Sr2Rh2Ru (Immm)

Sr2Rh2Ru was modelled from Sr2Rh2Ni (Immm) by replacing Ni by Ru.

The geometry is from PBEsol (VASP, 450 eV cutoff) under symmetry constraints. Single-point runs followed with r2SCAN (VASP) and MVS (VASP). Values from the machine-learned potential PET-OMat-S follow a separate relaxation.

Computing times, on virtual CPUs of a shared Intel Xeon server
Method | k-points | One run
PBEsol (VASP) | 11×11×11 | not given
r2SCAN (VASP) | 11×11×11 | not given
MVS (VASP) | 11×11×11 | not given
PET-OMat-S | n/a | under 1 s on 1 CPU
PBEsol+DMFT (w2dynamics) | 8×8×8 | 9.8 min on 8 CPUs
One run is the wall time to compute the 5-atom cell from scratch, at fixed geometry with those k-points, plus any analysis of its bands, orbitals and charges, which differs between methods. DMFT's k-points and times are for primitive cells, which can have fewer atoms, and one run covers its bands and all the iterations of its loop.

MVS is the meta-GGA “made very simple”, a forerunner of SCAN. The density of states is a broadened average over interpolated bands, and can be 20% or more from the value at the Fermi level itself. Bulk Sr2Rh2Ru was computed with parallel spins. At its relaxed geometry under PBEsol, one antiparallel start ends about 35 meV per magnetic atom higher, and no other order was tried.

Property | Method and value
Formation energy (eV/atom) | PBEsol gives 0.029, PET-OMat-S gives −0.026
Spin moment per atom (μB) | PBEsol gives 0.27, r2SCAN gives 0.34, MVS gives 0.36
Volume per atom (Å³) | PBEsol gives 21.79, PET-OMat-S gives 22.76
Bulk modulus (GPa) | PET-OMat-S gives 74
Density of states at E_F (states/eV per atom) | PBEsol gives 0.98, r2SCAN gives 0.56, MVS gives 0.61

It has no band gap in PBEsol, and the states at the Fermi level are mainly Rh d and Ru d. Local-orbital LDA in the program SIESTA disagrees on the density of states at E_F, giving 1.40 states/eV per atom. Dynamical mean-field theory (PBEsol+DMFT in w2dynamics; U = 4.5 eV and J = 0.67 eV on Rh d; U = 4.7 eV and J = 0.62 eV on Ru d) describes the paramagnet at 600 K. Such results depend on U and J. The paramagnet is a metal whose quasiparticles are damped, so its mass enhancement is rough. It has a mass enhancement of 1.6 and unscreened d moments of up to 0.7 μB.

At 0 K, PET-OMat-S finds no imaginary vibration in a supercell of 40 atoms. In PBEsol it is unstable against its elements.

The crystal is orthorhombic (Immm). Its primitive cell in POSCAR format:
Sr2Rh2Ru
1.0
-2.1029 2.7017 4.7935
2.1029 -2.7017 4.7935
2.1029 2.7017 -4.7935
Ru Sr Rh
1 2 2
Direct
0 0.5 0.5
0.2967 0.2967 0
0.7033 0.7033 0
0.2631 0 0.2631
0.7369 0 0.7369